Crystal record: RuFeP6O18 (P-1)

The starting structure is that of RuP3O9 (P-1), with the Ru on one of its sites replaced by Fe.

Method
VASP relaxed the atoms and the lattice in PBE+U, with PBE PAW potentials (O, P, Fe_pv, Ru_pv), a 520 eV cutoff, Gaussian smearing of 0.05 eV, U = 5.3 eV on Fe d and 5×3×2 k-points along the computed cell's own vectors. r2SCAN was run once at that geometry, with no U, from the same starting spins. The spins are collinear and spin–orbit coupling is left out, so no moment has an orbital part. An atom's moment is the part within a sphere round it, so the atoms' moments needn't add up to the cell's. In a test, such moments on V to Ni lay typically 0.2 to 0.4 μB from measured ordered moments. In a test, a search of spin orders like the one below ended with antiparallel spins for three in four known antiferromagnets, and with parallel ones for seven in eight ferromagnets.

Computing times, on virtual CPUs of a shared server
Method | k-points | Work | Runs | Total CPU time
PBE+U (VASP) | 5×3×2 | 1 cell of 26 atoms, relaxed | 8 | 2.4 h
r2SCAN (VASP) | 5×3×2 | 1 cell of 26 atoms, fixed geometry | 1 | 69 min
A total includes any relaxation, mostly from another method's geometry, and further runs for band edges, spin states, other properties or references, whose cells and meshes can differ.

The PBE+U formation energy is against the pure elements, each relaxed by the same method but with no U on Fe. It includes the fitted corrections of Wang et al. (2021) that the Materials Project uses: −0.687 eV for each O and −2.256 eV for each Fe. In a test on known compounds, such values lay typically 0.05 eV per atom from measured enthalpies, and over 0.18 in one case of ten. It doesn't show whether the crystal is stable against other compounds.

Structure
The crystal is triclinic, P-1 (No. 2), with a = 5.155 Å, b = 7.182 Å, c = 10.570 Å, α = 98.4°, β = 92.1°, γ = 91.8°. These and the sites are of the conventional cell, and the computed one has 26 atoms.

Element | Site | Position | Spin moment in PBE+U (μB) | Spin moment in r2SCAN (μB)
O | 2i | 0.4790, 0.1616, 0.2434 | 0.00 | 0.00
O | 2i | 0.0974, 0.2505, 0.1078 | 0.06 | 0.08
O | 2i | 0.3102, 0.8873, 0.0748 | 0.07 | 0.09
O | 2i | 0.2094, 0.3663, 0.6252 | −0.02 | −0.02
O | 2i | 0.3338, 0.6559, 0.4704 | 0.00 | 0.00
O | 2i | 0.2063, 0.0755, 0.8541 | 0.06 | 0.08
O | 2i | 0.3905, 0.4985, 0.2375 | 0.00 | 0.00
O | 2i | 0.5437, 0.1560, 0.7000 | 0.01 | 0.01
O | 2i | 0.0836, 0.2969, 0.3536 | −0.02 | −0.02
P | 2i | 0.4848, 0.0525, 0.8207 | 0.01 | 0.01
P | 2i | 0.2396, 0.2992, 0.2355 | 0.00 | 0.00
P | 2i | 0.5001, 0.3470, 0.6436 | 0.00 | 0.00
Fe | 1a | 0, 0, 0 | 4.39 | 4.24
Ru | 1g | 0, 1/2, 1/2 | −0.80 | −0.85

Results
Net spin moment of the 26-atom cell: PBE+U gives 4.00 μB, r2SCAN gives 3.96 μB
Formation energy: PBE+U gives −2.406 eV/atom
Volume: PBE+U gives 14.87 Å³ per atom

In PBE+U the state given has antiparallel spins that don't cancel, and a gap at the computed k-points. Its spins started with sizes of 5 μB on Fe and 2 μB on Ru. The crystal was first relaxed from a start with parallel spins, and one other pattern of signs was then tried at that geometry. That lay 2 meV per atom of Fe or Ru below the first state, so it was relaxed in its turn and is the one given. The first had parallel spins, with a net moment of 6.00 μB for this cell. So small a difference leaves the true order open. The relaxation kept the symmetry of the atoms and their starting spins. Any distortions of under 0.02 Å were then averaged out.